TiNiAl4 (F222)

TiNiAl4 was modelled from TiNiGe4 (F222; itself made from TiSi2 by substitution) by replacing Ge by Al.

Method
We optimised the atoms and lattice with plane-wave r2SCAN in our DFT code, keeping the symmetry. For comparison we relaxed it with the hybrid HSE06 (our DFT code), PBEsol (our DFT code) and the hybrid HSEsol+SOC (our DFT code).

Computing times, on virtual CPUs of a shared AMD EPYC server
Method | k-points | One run
r2SCAN (our DFT code) | 10×10×10 | 81 s on 1 CPU
r2SCAN (VASP) | 10×10×10 | not given
PBEsol (our DFT code) | 10×10×10 | 48 s on 1 CPU
MS1 (VASP) | 10×10×10 | not given
r2SCAN+rVV10 (our DFT code) | 10×10×10 | 48 s on 1 CPU
HSE06 (our DFT code) | 8×8×8 | 66 s on 4 CPUs
HSEsol+SOC (our DFT code) | 8×8×8 | 2.8 min on 12 CPUs
One run is the wall time to compute the 6-atom cell from scratch, at fixed geometry with those k-points, plus any analysis of its bands, orbitals and charges, which differs between methods.

The properties listed below are for a state with no moment on Ni. HSE06 tends to make a metal's bands too wide and its moments too large, so a GGA is often nearer to measurement. HSEsol+SOC tends to make a metal's bands too wide and its moments too large, so a GGA is often nearer to measurement. HSEsol is HSE06's screened hybrid on PBEsol in place of PBE. The density of states is a broadened average over interpolated bands, and can be 20% or more from the value at the Fermi level itself.

Properties
Formation energy (eV/atom): r2SCAN gives −0.247, HSE06 gives −0.260, PBEsol gives −0.249
Volume per atom (Å³): r2SCAN gives 14.79, HSE06 gives 14.92, PBEsol gives 14.72, HSEsol+SOC gives 14.61
Density of states at E_F (states/eV per atom): r2SCAN gives 0.72, HSE06 gives 0.42, PBEsol gives 0.81, HSEsol+SOC gives 0.43
Highest phonon at Γ (cm⁻¹): PBEsol gives 417

It has no band gap in r2SCAN. It has none in HSE06 or HSEsol+SOC either.

Stability
At 0 K, PBEsol finds it unstable, with imaginary vibration at the zone centre (down to 33i cm⁻¹).

Structure
The crystal is orthorhombic (F222). Its primitive cell in extended XYZ format, in Å:
6
Lattice="0 4.0604 4.4928 2.4321 0 4.4928 2.4321 4.0604 0" pbc="T T T"
Ti 3.648 6.091 6.739
Ni 2.432 4.06 4.493
Al 2.432 6.697 4.493
Al 2.432 1.424 4.493
Al 1.216 0.7 2.246
Al 1.216 3.36 2.246